Ba2Au3Sc3O8 (R32)

This crystal was modelled from Ba2Au3Bi3O8 (R32; itself made from SrPd3O4 by substitution) by replacing Bi by Sc.

Method
Structure relaxed by PBE in the program VASP. Relaxed separately: the machine-learned potential MACE-MPA-0.

Computing times, on virtual CPUs of a shared server
Method | k-points | One run
PBE (VASP) | 5×5×5 | 5.2 min on 2 CPUs
MACE-MPA-0 | n/a | under 1 s on 1 CPU
One run is the wall time to compute the 16-atom cell from scratch, at fixed geometry with those k-points, plus any analysis of its bands, orbitals and charges, which differs between methods.

A machine-learned potential finds that this structure, once disturbed, distorts and gains at least 377 meV per atom.

Structure
Trigonal, R32 (No. 155, hexagonal axes), with a = 8.954 Å, c = 11.254 Å
O 3a (0, 0, 0), 9d (0, 0.4424, 0), 9e (0, 0.5054, 1/2), 3b (0, 0, 1/2)
Ba 6c (0, 0, 0.2653)
Au 9e (0, 0.7458, 1/2)
Sc 9d (0, 0.2361, 0)

Ba has 8 O at 2.64 to 2.99 Å; Sc has 4 O at 1.85 to 2.30 Å; Au has 4 O at 2.15 to 2.57 Å.

Properties
Property | PBE | MACE-MPA-0
Band gap (eV) | 0.38 | n/a
Formation energy (eV/atom) | −1.831 | −1.966
Volume per atom (Å³) | 16.28 | 16.20
Harmonic-mean electron mass (m_e) | 0.633 | n/a

In PBE the gap is indirect; the valence edge is mainly O p and Au d.

Stability
At 0 K, MACE-MPA-0 finds it unstable, with imaginary vibration at the zone centre (down to 241i cm⁻¹).